Relaxed structures: Ba5Ta4O15

A uniaxial stress strained Ba5Ta4O15 along [1-100]. Positive strain is tensile. The atoms and the rest of the lattice relaxed, so that the only stress is the imposed one.

Ba5Ta4O15 (P-3m1), relaxed in r2SCAN50:
{"group": "P-3m1", "cell": {"a": 5.747, "c": 11.756}, "sites": [["Ba", "1a", 0, 0, 0], ["Ba", "2d", "1/3", "2/3", 0.2116], ["Ba", "2d", "1/3", "2/3", 0.5662], ["O", "3e", 0, 0.5, 0], ["O", "6i", 0.1628, 0.3257, 0.3846], ["O", "6i", 0.1691, 0.3381, 0.8102], ["Ta", "2c", 0, 0, 0.3127], ["Ta", "2d", "1/3", "2/3", 0.8965]]}

Ba5Ta4O15 (P-3m1), -1.6% uniaxial strain along [1-100], relaxed in HSE06:
{"group": "C2/m", "cell": {"a": 9.868, "b": 5.817, "c": 11.915, "beta": 90.33}, "sites": [["Ba", "2a", 0, 0, 0], ["Ba", "4i", 0.1661, 0.5, 0.7885], ["Ba", "4i", 0.1668, 0.5, 0.4339], ["O", "2b", 0, 0.5, 0], ["O", "4e", 0.25, 0.25, 0], ["O", "4i", 0.1654, 0, 0.8112], ["O", "4i", 0.1656, 0, 0.3845], ["O", "8j", 0.0818, 0.2434, 0.6153], ["O", "8j", 0.0855, 0.2546, 0.19], ["Ta", "4i", 0.0002, 0, 0.6877], ["Ta", "4i", 0.167, 0.5, 0.1033]]}

Ba5Ta4O15 (P-3m1), -1.6% uniaxial strain along [1-100], relaxed in PBEsol:
{"group": "C2/m", "cell": {"a": 9.822, "b": 5.788, "c": 11.822, "beta": 90.27}, "sites": [["Ba", "2a", 0, 0, 0], ["Ba", "4i", 0.166, 0.5, 0.7875], ["Ba", "4i", 0.1666, 0.5, 0.4329], ["O", "2b", 0, 0.5, 0], ["O", "4e", 0.25, 0.25, 0], ["O", "4i", 0.1645, 0, 0.8097], ["O", "4i", 0.1674, 0, 0.3868], ["O", "8j", 0.0827, 0.2461, 0.613], ["O", "8j", 0.0849, 0.2527, 0.1916], ["Ta", "4i", 0.0001, 0, 0.6859], ["Ta", "4i", 0.167, 0.5, 0.1039]]}

Ba5Ta4O15 (P-3m1), -1.6% uniaxial strain along [1-100], relaxed in r2SCAN:
{"group": "C2/m", "cell": {"a": 9.884, "b": 5.826, "c": 11.904, "beta": 90.33}, "sites": [["Ba", "2a", 0, 0, 0], ["Ba", "4i", 0.1662, 0.5, 0.7889], ["Ba", "4i", 0.1666, 0.5, 0.4324], ["O", "2b", 0, 0.5, 0], ["O", "4e", 0.25, 0.25, 0], ["O", "4i", 0.1655, 0, 0.8103], ["O", "4i", 0.1658, 0, 0.3856], ["O", "8j", 0.082, 0.2439, 0.6142], ["O", "8j", 0.0854, 0.2545, 0.1909], ["Ta", "4i", 0.0003, 0, 0.6865], ["Ta", "4i", 0.1669, 0.5, 0.1038]]}

Ba5Ta4O15 (P-3m1), -1.6% uniaxial strain along [1-100], relaxed in r2SCAN50:
{"group": "C2/m", "cell": {"a": 9.794, "b": 5.772, "c": 11.812, "beta": 90.31}, "sites": [["Ba", "2a", 0, 0, 0], ["Ba", "4i", 0.1661, 0.5, 0.7886], ["Ba", "4i", 0.1666, 0.5, 0.4341], ["O", "2b", 0, 0.5, 0], ["O", "4e", 0.25, 0.25, 0], ["O", "4i", 0.1654, 0, 0.3842], ["O", "4i", 0.1658, 0, 0.8112], ["O", "8j", 0.0818, 0.2432, 0.6156], ["O", "8j", 0.0854, 0.2546, 0.1899], ["Ta", "4i", 0.0002, 0, 0.6876], ["Ta", "4i", 0.1669, 0.5, 0.1035]]}

Ba5Ta4O15 (P-3m1), -0.8% uniaxial strain along [1-100], relaxed in HSE06:
{"group": "C2/m", "cell": {"a": 9.949, "b": 5.803, "c": 11.886, "beta": 90.17}, "sites": [["Ba", "2a", 0, 0, 0], ["Ba", "4i", 0.1664, 0.5, 0.7884], ["Ba", "4i", 0.1667, 0.5, 0.4338], ["O", "2b", 0, 0.5, 0], ["O", "4e", 0.25, 0.25, 0], ["O", "4i", 0.1643, 0, 0.3846], ["O", "4i", 0.1672, 0, 0.8107], ["O", "8j", 0.0817, 0.244, 0.6152], ["O", "8j", 0.085, 0.254, 0.1899], ["Ta", "4i", 0.0002, 0, 0.6875], ["Ta", "4i", 0.1668, 0.5, 0.1033]]}

Ba5Ta4O15 (P-3m1), -0.8% uniaxial strain along [1-100], relaxed in PBEsol:
{"group": "C2/m", "cell": {"a": 9.902, "b": 5.775, "c": 11.792, "beta": 90.14}, "sites": [["Ba", "2a", 0, 0, 0], ["Ba", "4i", 0.1664, 0.5, 0.7874], ["Ba", "4i", 0.1666, 0.5, 0.4327], ["O", "2b", 0, 0.5, 0], ["O", "4e", 0.25, 0.25, 0], ["O", "4i", 0.1661, 0, 0.387], ["O", "4i", 0.1661, 0, 0.8092], ["O", "8j", 0.0826, 0.2467, 0.6129], ["O", "8j", 0.0844, 0.2522, 0.1914], ["Ta", "4i", 0.0001, 0, 0.6858], ["Ta", "4i", 0.1668, 0.5, 0.1039]]}

Ba5Ta4O15 (P-3m1), -0.8% uniaxial strain along [1-100], relaxed in r2SCAN:
{"group": "C2/m", "cell": {"a": 9.965, "b": 5.813, "c": 11.875, "beta": 90.17}, "sites": [["Ba", "2a", 0, 0, 0], ["Ba", "4i", 0.1665, 0.5, 0.7887], ["Ba", "4i", 0.1666, 0.5, 0.4322], ["O", "2b", 0, 0.5, 0], ["O", "4e", 0.25, 0.25, 0], ["O", "4i", 0.1645, 0, 0.3857], ["O", "4i", 0.1672, 0, 0.8098], ["O", "8j", 0.0818, 0.2444, 0.6141], ["O", "8j", 0.0849, 0.2539, 0.1908], ["Ta", "4i", 0.0002, 0, 0.6864], ["Ta", "4i", 0.1668, 0.5, 0.1038]]}

Ba5Ta4O15 (P-3m1), -0.8% uniaxial strain along [1-100], relaxed in r2SCAN50:
{"group": "C2/m", "cell": {"a": 9.874, "b": 5.759, "c": 11.783, "beta": 90.16}, "sites": [["Ba", "2a", 0, 0, 0], ["Ba", "4i", 0.1664, 0.5, 0.7885], ["Ba", "4i", 0.1667, 0.5, 0.4339], ["O", "2b", 0, 0.5, 0], ["O", "4e", 0.25, 0.25, 0], ["O", "4i", 0.1641, 0, 0.3844], ["O", "4i", 0.1674, 0, 0.8107], ["O", "8j", 0.0816, 0.2437, 0.6155], ["O", "8j", 0.085, 0.2541, 0.1898], ["Ta", "4i", 0.0001, 0, 0.6875], ["Ta", "4i", 0.1668, 0.5, 0.1035]]}

Ba5Ta4O15 (P-3m1), +0.8% uniaxial strain along [1-100], relaxed in HSE06:
{"group": "C2/m", "cell": {"a": 10.109, "b": 5.777, "c": 11.836, "beta": 90.19}, "sites": [["Ba", "2a", 0, 0, 0], ["Ba", "4i", 0.1666, 0.5, 0.5665], ["Ba", "4i", 0.1669, 0.5, 0.2117], ["O", "2b", 0, 0.5, 0], ["O", "4e", 0.25, 0.25, 0], ["O", "4i", 0.1618, 0, 0.615], ["O", "4i", 0.1709, 0, 0.1903], ["O", "8j", 0.0814, 0.2451, 0.3848], ["O", "8j", 0.0839, 0.2529, 0.8103], ["Ta", "4i", 0.0003, 0, 0.6873], ["Ta", "4i", 0.1665, 0.5, 0.8966]]}

Ba5Ta4O15 (P-3m1), +0.8% uniaxial strain along [1-100], relaxed in PBEsol:
{"group": "C2/m", "cell": {"a": 10.062, "b": 5.751, "c": 11.737, "beta": 90.14}, "sites": [["Ba", "2a", 0, 0, 0], ["Ba", "4i", 0.1667, 0.5, 0.5675], ["Ba", "4i", 0.1669, 0.5, 0.2128], ["O", "2b", 0, 0.5, 0], ["O", "4e", 0.25, 0.25, 0], ["O", "4i", 0.1636, 0, 0.6127], ["O", "4i", 0.1695, 0, 0.1918], ["O", "8j", 0.0822, 0.2477, 0.3871], ["O", "8j", 0.0834, 0.2512, 0.8088], ["Ta", "4i", 0.0002, 0, 0.6856], ["Ta", "4i", 0.1665, 0.5, 0.8961]]}

Ba5Ta4O15 (P-3m1), +0.8% uniaxial strain along [1-100], relaxed in r2SCAN:
{"group": "C2/m", "cell": {"a": 10.126, "b": 5.787, "c": 11.824, "beta": 90.19}, "sites": [["Ba", "2a", 0, 0, 0], ["Ba", "4i", 0.1667, 0.5, 0.5681], ["Ba", "4i", 0.1668, 0.5, 0.2114], ["O", "2b", 0, 0.5, 0], ["O", "4e", 0.25, 0.25, 0], ["O", "4i", 0.1621, 0, 0.6139], ["O", "4i", 0.1708, 0, 0.1911], ["O", "8j", 0.0815, 0.2455, 0.3859], ["O", "8j", 0.0839, 0.2528, 0.8094], ["Ta", "4i", 0.0003, 0, 0.6861], ["Ta", "4i", 0.1665, 0.5, 0.8961]]}

Ba5Ta4O15 (P-3m1), +0.8% uniaxial strain along [1-100], relaxed in r2SCAN50:
{"group": "C2/m", "cell": {"a": 10.033, "b": 5.734, "c": 11.732, "beta": 90.17}, "sites": [["Ba", "2a", 0, 0, 0], ["Ba", "4i", 0.1667, 0.5, 0.5664], ["Ba", "4i", 0.1669, 0.5, 0.2117], ["O", "2b", 0, 0.5, 0], ["O", "4e", 0.25, 0.25, 0], ["O", "4i", 0.1617, 0, 0.6152], ["O", "4i", 0.1708, 0, 0.1902], ["O", "8j", 0.0812, 0.2448, 0.3846], ["O", "8j", 0.0841, 0.2531, 0.8103], ["Ta", "4i", 0.0002, 0, 0.6871], ["Ta", "4i", 0.1666, 0.5, 0.8964]]}

Ba5Ta4O15 (P-3m1), +1.6% uniaxial strain along [1-100], relaxed in HSE06:
{"group": "C2/m", "cell": {"a": 10.189, "b": 5.764, "c": 11.814, "beta": 90.41}, "sites": [["Ba", "2a", 0, 0, 0], ["Ba", "4i", 0.1665, 0.5, 0.5667], ["Ba", "4i", 0.167, 0.5, 0.2118], ["O", "2b", 0, 0.5, 0], ["O", "4e", 0.25, 0.25, 0], ["O", "4i", 0.1607, 0, 0.6148], ["O", "4i", 0.1729, 0, 0.1907], ["O", "8j", 0.0812, 0.2456, 0.3848], ["O", "8j", 0.0834, 0.2522, 0.8104], ["Ta", "4i", 0.0006, 0, 0.6871], ["Ta", "4i", 0.1664, 0.5, 0.8965]]}

Ba5Ta4O15 (P-3m1), +1.6% uniaxial strain along [1-100], relaxed in PBEsol:
{"group": "C2/m", "cell": {"a": 10.141, "b": 5.739, "c": 11.713, "beta": 90.3}, "sites": [["Ba", "2a", 0, 0, 0], ["Ba", "4i", 0.1667, 0.5, 0.5677], ["Ba", "4i", 0.1671, 0.5, 0.2129], ["O", "2b", 0, 0.5, 0], ["O", "4e", 0.25, 0.25, 0], ["O", "4i", 0.1625, 0, 0.6125], ["O", "4i", 0.1712, 0, 0.1923], ["O", "8j", 0.082, 0.2482, 0.3871], ["O", "8j", 0.083, 0.2507, 0.8089], ["Ta", "4i", 0.0004, 0, 0.6854], ["Ta", "4i", 0.1664, 0.5, 0.896]]}

Ba5Ta4O15 (P-3m1), +1.6% uniaxial strain along [1-100], relaxed in r2SCAN:
{"group": "C2/m", "cell": {"a": 10.206, "b": 5.774, "c": 11.801, "beta": 90.39}, "sites": [["Ba", "2a", 0, 0, 0], ["Ba", "4i", 0.1667, 0.5, 0.5682], ["Ba", "4i", 0.1669, 0.5, 0.2115], ["O", "2b", 0, 0.5, 0], ["O", "4e", 0.25, 0.25, 0], ["O", "4i", 0.161, 0, 0.6136], ["O", "4i", 0.1727, 0, 0.1916], ["O", "8j", 0.0813, 0.2459, 0.3859], ["O", "8j", 0.0834, 0.2522, 0.8095], ["Ta", "4i", 0.0006, 0, 0.6859], ["Ta", "4i", 0.1664, 0.5, 0.8961]]}

Ba5Ta4O15 (P-3m1), +1.6% uniaxial strain along [1-100], relaxed in r2SCAN50:
{"group": "C2/m", "cell": {"a": 10.113, "b": 5.722, "c": 11.709, "beta": 90.37}, "sites": [["Ba", "2a", 0, 0, 0], ["Ba", "4i", 0.1667, 0.5, 0.5665], ["Ba", "4i", 0.167, 0.5, 0.2117], ["O", "2b", 0, 0.5, 0], ["O", "4e", 0.25, 0.25, 0], ["O", "4i", 0.1605, 0, 0.615], ["O", "4i", 0.1726, 0, 0.1906], ["O", "8j", 0.081, 0.2453, 0.3846], ["O", "8j", 0.0836, 0.2525, 0.8104], ["Ta", "4i", 0.0006, 0, 0.6869], ["Ta", "4i", 0.1665, 0.5, 0.8964]]}

Ba5Ta4O15 (P-3m1), +1.6% uniaxial strain along [1-100], other dimensions held, relaxed in HSE06:
{"group": "C2/m", "cell": {"a": 10.189, "b": 5.79, "c": 11.86, "beta": 90.0}, "sites": [["Ba", "2a", 0, 0, 0], ["Ba", "4i", 0.1661, 0.5, 0.5663], ["Ba", "4i", 0.1666, 0.5, 0.2114], ["O", "2b", 0, 0.5, 0], ["O", "4e", 0.25, 0.25, 0], ["O", "4i", 0.1617, 0, 0.6154], ["O", "4i", 0.1712, 0, 0.19], ["O", "8j", 0.0797, 0.2448, 0.384], ["O", "8j", 0.0847, 0.2531, 0.8107], ["Ta", "4i", 0.001, 0, 0.6878], ["Ta", "4i", 0.1668, 0.5, 0.8968]]}

Ba5Ta4O15 (P-3m1), +1.6% uniaxial strain along [1-100], other dimensions held, relaxed in PBEsol:
{"group": "C2/m", "cell": {"a": 10.141, "b": 5.763, "c": 11.764, "beta": 90.0}, "sites": [["Ba", "2a", 0, 0, 0], ["Ba", "4i", 0.1663, 0.5, 0.5671], ["Ba", "4i", 0.1668, 0.5, 0.2126], ["O", "2b", 0, 0.5, 0], ["O", "4e", 0.25, 0.25, 0], ["O", "4i", 0.1632, 0, 0.6132], ["O", "4i", 0.17, 0, 0.1915], ["O", "8j", 0.0809, 0.2474, 0.3864], ["O", "8j", 0.084, 0.2514, 0.8093], ["Ta", "4i", 0.0007, 0, 0.6862], ["Ta", "4i", 0.1667, 0.5, 0.8963]]}

Ba5Ta4O15 (P-3m1), +1.6% uniaxial strain along [1-100], other dimensions held, relaxed in r2SCAN:
{"group": "C2/m", "cell": {"a": 10.206, "b": 5.8, "c": 11.848, "beta": 90.0}, "sites": [["Ba", "2a", 0, 0, 0], ["Ba", "4i", 0.1664, 0.5, 0.5678], ["Ba", "4i", 0.1666, 0.5, 0.2112], ["O", "2b", 0, 0.5, 0], ["O", "4e", 0.25, 0.25, 0], ["O", "4i", 0.1619, 0, 0.6143], ["O", "4i", 0.1711, 0, 0.1908], ["O", "8j", 0.08, 0.2451, 0.3852], ["O", "8j", 0.0847, 0.2531, 0.8098], ["Ta", "4i", 0.001, 0, 0.6866], ["Ta", "4i", 0.1668, 0.5, 0.8963]]}

Ba5Ta4O15 (P-3m1), +1.6% uniaxial strain along [1-100], other dimensions held, relaxed in r2SCAN50:
{"group": "C2/m", "cell": {"a": 10.113, "b": 5.747, "c": 11.756, "beta": 90.0}, "sites": [["Ba", "2a", 0, 0, 0], ["Ba", "4i", 0.1664, 0.5, 0.5661], ["Ba", "4i", 0.1667, 0.5, 0.2114], ["O", "2b", 0, 0.5, 0], ["O", "4e", 0.25, 0.25, 0], ["O", "4i", 0.1615, 0, 0.6157], ["O", "4i", 0.1712, 0, 0.1899], ["O", "8j", 0.0797, 0.2445, 0.3839], ["O", "8j", 0.0848, 0.2533, 0.8107], ["Ta", "4i", 0.0009, 0, 0.6877], ["Ta", "4i", 0.1668, 0.5, 0.8966]]}
